Relaxed structures: LaRhAsO

Films of LaRhAsO with (100) faces were cut to different thicknesses. Each has the bulk's composition, and bare surfaces. Indices refer to the conventional cell of the ordered crystal (P4/nmm). The in-plane lattice was held at the bulk's, and all atoms relaxed.

The (100) surface of LaRhAsO (P4/nmm), 4.1 Å film, relaxed in r2SCAN:
8
Lattice="4.1121 0 0 0 8.6242 0 0 0 15.0379" pbc="T T F"
As 2.056 7.755 6.077
O 0 3.88 6.644
Rh 0 0.1 6.65
La 2.056 2.898 7.052
La 0 5.726 7.986
O 2.056 4.744 8.394
Rh 2.056 8.524 8.388
As 0 0.869 8.96

The (100) surface of LaRhAsO (P4/nmm), 4.1 Å film, relaxed in PBEsol:
8
Lattice="4.0759 0 0 0 8.4833 0 0 0 15.0379" pbc="T T F"
As 2.038 7.613 6.069
O 0 3.821 6.644
Rh 0 0.108 6.654
La 2.038 2.838 7.049
La 0 5.645 7.989
O 2.038 4.662 8.394
Rh 2.038 8.375 8.384
As 0 0.871 8.968

The (100) surface of LaRhAsO (P4/nmm), 6.1 Å film, relaxed in r2SCAN:
12
Lattice="4.1121 0 0 0 8.6242 0 0 0 17.0758" pbc="T T F"
As 2.056 7.448 6.413
O 0 4.097 6.541
La 2.056 3.122 6.559
Rh 0 8.588 6.658
Rh 2.056 0.078 8.538
As 0 1.367 8.538
O 2.056 4.296 8.538
La 0 5.546 8.538
Rh 0 8.588 10.418
La 2.056 3.122 10.517
O 0 4.097 10.535
As 2.056 7.448 10.663

The (100) surface of LaRhAsO (P4/nmm), 6.1 Å film, relaxed in PBEsol:
12
Lattice="4.0759 0 0 0 8.4833 0 0 0 17.0758" pbc="T T F"
As 2.038 7.294 6.43
La 2.038 3.062 6.577
O 0 4.04 6.556
Rh 0 8.453 6.663
Rh 2.038 0.077 8.538
As 0 1.383 8.538
O 2.038 4.226 8.538
La 0 5.469 8.538
Rh 0 8.453 10.413
La 2.038 3.062 10.498
O 0 4.04 10.52
As 2.038 7.294 10.645

The (100) surface of LaRhAsO (P4/nmm), 8.2 Å film, relaxed in r2SCAN:
16
Lattice="4.1121 0 0 0 8.6242 0 0 0 19.1137" pbc="T T F"
As 2.056 7.486 6.388
O 0 3.94 6.48
La 2.056 2.931 6.582
Rh 0 8.597 6.721
La 0 5.433 8.321
O 2.056 4.211 8.501
Rh 2.056 0.05 8.573
As 0 1.352 8.636
As 2.056 7.272 10.478
Rh 0 8.574 10.541
O 0 4.413 10.612
La 2.056 3.191 10.793
Rh 2.056 0.027 12.392
La 0 5.693 12.532
O 2.056 4.685 12.633
As 0 1.138 12.726

The (100) surface of LaRhAsO (P4/nmm), 8.2 Å film, relaxed in PBEsol:
16
Lattice="4.0759 0 0 0 8.4833 0 0 0 19.1137" pbc="T T F"
As 2.038 7.332 6.413
O 0 3.883 6.502
La 2.038 2.878 6.602
Rh 0 8.463 6.732
La 0 5.359 8.339
O 2.038 4.136 8.515
Rh 2.038 0.052 8.579
As 0 1.368 8.644
As 2.038 7.115 10.469
Rh 0 8.431 10.534
O 0 4.348 10.599
La 2.038 3.125 10.775
Rh 2.038 0.02 12.381
La 0 5.605 12.511
O 2.038 4.6 12.612
As 0 1.152 12.7
